Hexagonal IrCu3 from first principles

This crystal was modelled from PdCu3 (P63/mmc) by replacing Pd by Ir.

We optimised the atoms and lattice with plane-wave r2SCAN in our DFT code, keeping the symmetry. For comparison we relaxed it with the hybrid HSE06 (our DFT code).

Computing times, on virtual CPUs of a shared AMD EPYC server
Method | k-points | One run
r2SCAN (our DFT code) | 8×8×9 | 39 s on 1 CPU
LAK (VASP) | 8×8×9 | not given
HSEsol (our DFT code) | 7×7×7 | 63 s on 6 CPUs
HSE06 (our DFT code) | 7×7×7 | 47 s on 6 CPUs
One run is the wall time to compute the 8-atom cell from scratch, at fixed geometry with those k-points, plus any analysis of its bands, orbitals and charges, which differs between methods.

The resistivity is only the part that phonons cause in a perfect, ordered crystal, by the Boltzmann equation with harmonic phonons and no thermal expansion. In tests, half of 74 compounds measured 1.1 to 2 times r2SCAN's value, or 1.2 to 2.1 times PBEsol's, in part from their defects. A quarter measured more, carbides often several times as much, and a few about a third less than was computed. Spin-orbit coupling is left out, and can matter with Ir: in tests with Ta, W, Re, Ir and Pt, leaving it out put the resistivity 4 to 36% low. The mean over directions is the inverse of the mean conductivity, and is near a polycrystal's value. HSE06 tends to make a metal's bands too wide and its moments too large, so a GGA is often nearer to measurement.

Formation energy (eV/atom): r2SCAN gives 0.148, HSE06 gives 0.192
Volume per atom (Å³): r2SCAN gives 12.25, HSE06 gives 12.50
Resistivity from phonons at 300 K (mean over directions), in μΩ cm: r2SCAN gives 18.36

It has no band gap in r2SCAN, and the states at the Fermi level are mainly Ir d and Cu d. It has none in HSEsol or HSE06 either. mBEEF in the program VASP has no result, as its relaxation didn't settle in 14 steps.

At 0 K, r2SCAN finds no imaginary vibration in a supercell of 96 atoms. In r2SCAN it is unstable against its elements.

The crystal is hexagonal (P63/mmc). Its primitive cell in POSCAR format:
IrCu3
1.0
5.1903 0 0
-2.5952 4.495 0
0 0 4.201
Cu Ir
6 2
Direct
0.8349 0.6698 0.75
0.1651 0.3302 0.25
0.1651 0.8349 0.25
0.8349 0.1651 0.75
0.3302 0.1651 0.75
0.6698 0.8349 0.25
0.3333 0.6667 0.75
0.6667 0.3333 0.25